Relaxed structures: KMgCuS2

In KMgCuS2 at 1.5 GPa, every K atom was replaced by Ag or Tl. Each began in the structure of KMgCuS2, and the atoms and the lattice relaxed at 1.5 GPa within its symmetry.

AgMgCuS2 (Pccm), at 1.5 GPa, relaxed in r2SCAN:
{"group": "Pccm", "cell": {"a": 4.723, "b": 6.222, "c": 6.565}, "sites": [["Ag", "2g", 0, 0.5, 0.25], ["Cu", "2b", 0.5, 0.5, 0], ["Mg", "2f", 0.5, 0, 0.25], ["S", "4q", 0.2401, 0.2165, 0]]}

AgMgCuS2 (Pccm), at 1.5 GPa, relaxed in PBEsol:
{"group": "Pccm", "cell": {"a": 4.617, "b": 6.121, "c": 6.555}, "sites": [["Ag", "2e", 0, 0, 0.25], ["Cu", "2d", 0.5, 0, 0], ["Mg", "2h", 0.5, 0.5, 0.25], ["S", "4q", 0.2275, 0.284, 0.5]]}

AgMgCuS2 (Pccm), at 1.5 GPa, relaxed in HSE06:
{"group": "Pccm", "cell": {"a": 5.057, "b": 6.016, "c": 6.499}, "sites": [["Ag", "2g", 0, 0.5, 0.25], ["Cu", "2b", 0.5, 0.5, 0], ["Mg", "2f", 0.5, 0, 0.25], ["S", "4q", 0.2422, 0.2149, 0]]}

TlMgCuS2 (P2/c), at 1.5 GPa, relaxed in r2SCAN (doubtful: two programs disagree under PBEsol):
{"group": "P2/c", "cell": {"a": 7.204, "b": 5.588, "c": 6.052, "beta": 114.81}, "sites": [["Cu", "2b", 0.5, 0.5, 0], ["Mg", "2f", 0.5, 0, 0.75], ["S", "4g", 0.2757, 0.2222, 0.8879], ["Tl", "2e", 0, 0.277, 0.25]]}

TlMgCuS2 (P2/c), at 1.5 GPa, relaxed in PBEsol (doubtful: two programs disagree under PBEsol):
{"group": "P2/c", "cell": {"a": 7.087, "b": 5.496, "c": 5.975, "beta": 114.84}, "sites": [["Cu", "2b", 0.5, 0.5, 0], ["Mg", "2f", 0.5, 0.0001, 0.75], ["S", "4g", 0.2674, 0.2247, 0.8842], ["Tl", "2e", 0, 0.2758, 0.25]]}
